Relaxed structures: LaLuGeN2O2

In LaLuGeN2O2, every Lu atom was replaced by Al, Gd or Bi. Each began in the structure of LaLuGeN2O2, and the atoms and the lattice relaxed within its symmetry.

LaLuGeN2O2 (P3m1), relaxed in PBEsol (VASP):
{"group": "P3m1", "cell": {"a": 3.8, "c": 9.071}, "sites": [["Ge", "1a", 0, 0, 0.6721], ["La", "1b", "1/3", "2/3", 0.0191], ["Lu", "1c", "2/3", "1/3", 0.3438], ["N", "1a", 0, 0, 0.486], ["N", "1a", 0, 0, 0.8583], ["O", "1b", "1/3", "2/3", 0.2869], ["O", "1c", "2/3", "1/3", 0.1018]]}

LaAlGeN2O2 (P3m1), unstable to distortion according to a learned potential, relaxed in r2SCAN (VASP):
{"group": "P3m1", "cell": {"a": 3.647, "c": 8.896}, "sites": [["Al", "1c", "2/3", "1/3", 0.3355], ["Ge", "1a", 0, 0, 0.661], ["La", "1b", "1/3", "2/3", 0.0212], ["N", "1a", 0, 0, 0.4713], ["N", "1a", 0, 0, 0.8517], ["O", "1b", "1/3", "2/3", 0.3008], ["O", "1c", "2/3", "1/3", 0.1266]]}

LaGdGeN2O2 (P3m1), spin-polarized, relaxed in r2SCAN (VASP):
{"group": "P3m1", "cell": {"a": 3.894, "c": 9.22}, "sites": [["Gd", "1c", "2/3", "1/3", 0.3448], ["Ge", "1a", 0, 0, 0.6758], ["La", "1b", "1/3", "2/3", 0.0182], ["N", "1a", 0, 0, 0.4931], ["N", "1a", 0, 0, 0.8585], ["O", "1b", "1/3", "2/3", 0.282], ["O", "1c", "2/3", "1/3", 0.0956]]}

LaBiGeN2O2 (P3m1), relaxed in r2SCAN (VASP):
{"group": "P3m1", "cell": {"a": 3.955, "c": 9.252}, "sites": [["Bi", "1c", "2/3", "1/3", 0.3442], ["Ge", "1a", 0, 0, 0.6794], ["La", "1b", "1/3", "2/3", 0.0145], ["N", "1a", 0, 0, 0.4974], ["N", "1a", 0, 0, 0.8625], ["O", "1b", "1/3", "2/3", 0.2759], ["O", "1c", "2/3", "1/3", 0.0942]]}

LaBiGeN2O2 (P3m1), held on the lattice of LaLuGeN2O2, relaxed in PBEsol (VASP):
{"group": "P3m1", "cell": {"a": 3.8, "c": 9.071}, "sites": [["Bi", "1c", "2/3", "1/3", 0.3484], ["Ge", "1a", 0, 0, 0.6793], ["La", "1b", "1/3", "2/3", 0.0116], ["N", "1a", 0, 0, 0.4946], ["N", "1a", 0, 0, 0.8645], ["O", "1b", "1/3", "2/3", 0.2753], ["O", "1c", "2/3", "1/3", 0.0944]]}

LaBiGeN2O2 (P3m1), held on the lattice of LaLuGeN2O2, relaxed in r2SCAN (VASP):
{"group": "P3m1", "cell": {"a": 3.828, "c": 9.143}, "sites": [["Bi", "1c", "2/3", "1/3", 0.3473], ["Ge", "1a", 0, 0, 0.6788], ["La", "1b", "1/3", "2/3", 0.0121], ["N", "1a", 0, 0, 0.4962], ["N", "1a", 0, 0, 0.8624], ["O", "1b", "1/3", "2/3", 0.276], ["O", "1c", "2/3", "1/3", 0.0953]]}
